Relaxed structures: ZrTe2

Biaxial strain was applied to a sheet of ZrTe2 in its plane. Positive strain is tensile. Only the atoms relaxed in the strained cells.

A sheet of ZrTe2, relaxed in PBE (Quantum ESPRESSO):
3
Lattice="3.9768 0 0 -1.9884 3.444 0 0 0 16.6457" pbc="T T F"
Te 0 2.296 6.525
Zr 0 0 8.323
Te 1.988 1.148 10.121

A sheet of ZrTe2, +1.5% biaxial strain in its plane, relaxed in PBE (Quantum ESPRESSO):
3
Lattice="4.0383 0 0 -2.0192 3.4973 0 0 0 16.6457" pbc="T T F"
Te 0 2.332 6.555
Zr 0 0 8.323
Te 2.019 1.166 10.091

A sheet of ZrTe2, +3% biaxial strain in its plane, relaxed in PBE (Quantum ESPRESSO):
3
Lattice="4.098 0 0 -2.049 3.549 0 0 0 16.6457" pbc="T T F"
Te 0 2.366 6.582
Zr 0 0 8.323
Te 2.049 1.183 10.064

A sheet of ZrTe2, +6% biaxial strain in its plane, relaxed in PBE (Quantum ESPRESSO):
3
Lattice="4.2173 0 0 -2.1087 3.6523 0 0 0 16.6457" pbc="T T F"
Te 0 2.435 6.641
Zr 0 0 8.323
Te 2.109 1.217 10.005
